Orthorhombic AlNbO4 from first principles

AlNbO4 was modelled from VNbO4 (Pmn21; itself made from VO2 by substitution) by replacing V by Al.

How was it computed?
Structure relaxed by PBE in the program VASP. Relaxed separately: the machine-learned potential SevenNet-0.

Computing times, on virtual CPUs of a shared server
Method | k-points | One run
PBE (VASP) | 10×10×10 | 2.8 min on 2 CPUs
SevenNet-0 | n/a | under 1 s on 1 CPU
One run is the wall time to compute the 6-atom cell from scratch, at fixed geometry with those k-points, plus any analysis of its bands, orbitals and charges, which differs between methods.

Where are the atoms?
The crystal is orthorhombic (Imm2). Its primitive cell in POSCAR format:
AlNbO4
1.0
-1.9073 3.011 4.425
1.9073 -3.011 4.425
1.9073 3.011 -4.425
O Al Nb
4 1 1
Direct
0.8264 0.0764 0.75
0.7542 0.7548 0.9993
0.66 0.41 0.25
0.2555 0.7548 0.5007
0.615 0.865 0.75
0.889 0.639 0.25

Nb has 5 O at 1.82 to 2.03 Å; Al has 5 O at 1.79 to 1.95 Å.

What does the calculation predict?
Method | Band gap (eV) | Formation energy (eV/atom) | Volume per atom (Å³) | Bulk modulus (GPa)
PBE | 3.73 | −2.823 | 16.94 | n/a
SevenNet-0 | n/a | n/a | 17.24 | 120

In PBE the gap is direct; the valence edge is mainly O p; the conduction edge is mainly Nb d and O p.

What has been measured?
A sample of this composition has been made, with a cell that fits C2/m (Powder Diffraction, 1991).

What is known of its stability?
At 0 K, SevenNet-0 finds no imaginary vibration in a supercell of 48 atoms.